Relaxed structures: Ti2TaNbAl12

One point defect at a time was put into Ti2TaNbAl12: Ta-on-Al antisite (site 1 of 6); Al vacancy (site 6 of 6). The perfect cell has 32 atoms. Its lattice was held, and the atoms relaxed.

A neutral Ta-on-Al antisite (site 1 of 6) in Ti2TaNbAl12 (Pmmm), 32-atom cell, relaxed in r2SCAN (VASP):
{"group": "Fmm2", "cell": {"a": 7.647, "b": 17.13, "c": 15.293}, "sites": [["Al", "4a", 0, 0, 0.1244], ["Al", "4a", 0, 0, 0.3777], ["Al", "4a", 0, 0, 0.873], ["Al", "8b", 0.25, 0.25, 0], ["Al", "8b", 0.25, 0.25, 0.25], ["Al", "8c", 0, 0.1246, 0.7509], ["Al", "8c", 0, 0.1251, 0.4993], ["Al", "8c", 0, 0.1262, 0.2508], ["Al", "8c", 0, 0.1264, 0.9991], ["Al", "16e", 0.2468, 0.1248, 0.1251], ["Al", "16e", 0.2499, 0.1262, 0.3748], ["Nb", "8d", 0.2427, 0, 0.9971], ["Ta", "4a", 0, 0, 0.6254], ["Ta", "8d", 0.2422, 0, 0.2527], ["Ti", "8c", 0, 0.2494, 0.6251], ["Ti", "8c", 0, 0.2499, 0.8749]]}

A neutral Ta-on-Al antisite (site 1 of 6) in Ti2TaNbAl12 (Pmmm), 32-atom cell, relaxed in PBEsol (VASP):
{"group": "Fmm2", "cell": {"a": 7.637, "b": 17.121, "c": 15.273}, "sites": [["Al", "4a", 0, 0, 0.1225], ["Al", "4a", 0, 0, 0.3756], ["Al", "4a", 0, 0, 0.6267], ["Al", "8b", 0.25, 0.25, 0.2501], ["Al", "8b", 0.25, 0.25, 0.4999], ["Al", "8c", 0, 0.1246, 0.7493], ["Al", "8c", 0, 0.125, 0.0005], ["Al", "8c", 0, 0.1262, 0.2493], ["Al", "8c", 0, 0.1264, 0.5009], ["Al", "16e", 0.2473, 0.1247, 0.3749], ["Al", "16e", 0.2499, 0.1262, 0.1251], ["Nb", "8d", 0.2432, 0, 0.5027], ["Ta", "4a", 0, 0, 0.8747], ["Ta", "8d", 0.2428, 0, 0.2475], ["Ti", "8c", 0, 0.2496, 0.8749], ["Ti", "8c", 0, 0.2499, 0.6251]]}

A neutral Al vacancy (site 6 of 6) in Ti2TaNbAl12 (Pmmm), 32-atom cell, relaxed in r2SCAN (VASP):
{"group": "Fmm2", "cell": {"a": 7.647, "b": 15.293, "c": 17.13}, "sites": [["Al", "4a", 0, 0, 0.1263], ["Al", "4a", 0, 0, 0.375], ["Al", "4a", 0, 0, 0.6257], ["Al", "8b", 0.25, 0.25, 0.2507], ["Al", "8c", 0, 0.1225, 0.9962], ["Al", "8c", 0, 0.1252, 0.4989], ["Al", "8c", 0, 0.2487, 0.3747], ["Al", "8c", 0, 0.2491, 0.1247], ["Al", "8d", 0.2469, 0, 0.7527], ["Al", "16e", 0.243, 0.1217, 0.875], ["Al", "16e", 0.2495, 0.1249, 0.6253], ["Nb", "8d", 0.2465, 0, 0.5014], ["Ta", "8b", 0.25, 0.25, 0.0003], ["Ti", "8c", 0, 0.1251, 0.25], ["Ti", "8c", 0, 0.1266, 0.7494]]}

A neutral Al vacancy (site 6 of 6) in Ti2TaNbAl12 (Pmmm), 32-atom cell, relaxed in PBEsol (VASP):
{"group": "Fmm2", "cell": {"a": 7.637, "b": 15.273, "c": 17.121}, "sites": [["Al", "4a", 0, 0, 0.1249], ["Al", "4a", 0, 0, 0.3735], ["Al", "4a", 0, 0, 0.8744], ["Al", "8b", 0.25, 0.25, 0.249], ["Al", "8c", 0, 0.122, 0.5039], ["Al", "8c", 0, 0.1252, 0.0015], ["Al", "8c", 0, 0.2477, 0.1255], ["Al", "8c", 0, 0.2492, 0.3752], ["Al", "8d", 0.2446, 0, 0.7472], ["Al", "16e", 0.2392, 0.1202, 0.6251], ["Al", "16e", 0.2494, 0.1249, 0.8746], ["Nb", "8d", 0.2458, 0, 0.998], ["Ta", "8b", 0.25, 0.25, 0.4998], ["Ti", "8c", 0, 0.1248, 0.2499], ["Ti", "8c", 0, 0.1274, 0.7513]]}
